Relaxed structures: In4Al2N3As3

In In4Al2N3As3, every As atom was replaced by P or Sb. Each began in the structure of In4Al2N3As3, and the atoms and the lattice relaxed within its symmetry.

In4Al2N3Sb3 (P3m1), held on the lattice of In4Al2N3As3, relaxed in r2SCAN (VASP):
{"group": "P3m1", "cell": {"a": 3.79, "c": 18.958}, "sites": [["Al", "1b", "1/3", "2/3", 0.3378], ["Al", "1b", "1/3", "2/3", 0.6538], ["In", "1b", "1/3", "2/3", 0.9935], ["In", "1c", "2/3", "1/3", 0.2137], ["In", "1c", "2/3", "1/3", 0.4521], ["In", "1c", "2/3", "1/3", 0.8628], ["N", "1b", "1/3", "2/3", 0.4331], ["N", "1c", "2/3", "1/3", 0.3246], ["N", "1c", "2/3", "1/3", 0.973], ["Sb", "1b", "1/3", "2/3", 0.1362], ["Sb", "1b", "1/3", "2/3", 0.785], ["Sb", "1c", "2/3", "1/3", 0.5945]]}

In4Al2N3Sb3 (P3m1), held on the lattice of In4Al2N3As3, relaxed in PBEsol (VASP):
{"group": "P3m1", "cell": {"a": 3.766, "c": 19.033}, "sites": [["Al", "1b", "1/3", "2/3", 0.3369], ["Al", "1b", "1/3", "2/3", 0.6542], ["In", "1b", "1/3", "2/3", 0.9928], ["In", "1c", "2/3", "1/3", 0.2154], ["In", "1c", "2/3", "1/3", 0.4507], ["In", "1c", "2/3", "1/3", 0.8652], ["N", "1b", "1/3", "2/3", 0.4327], ["N", "1c", "2/3", "1/3", 0.3256], ["N", "1c", "2/3", "1/3", 0.9749], ["Sb", "1b", "1/3", "2/3", 0.1349], ["Sb", "1b", "1/3", "2/3", 0.7845], ["Sb", "1c", "2/3", "1/3", 0.5921]]}
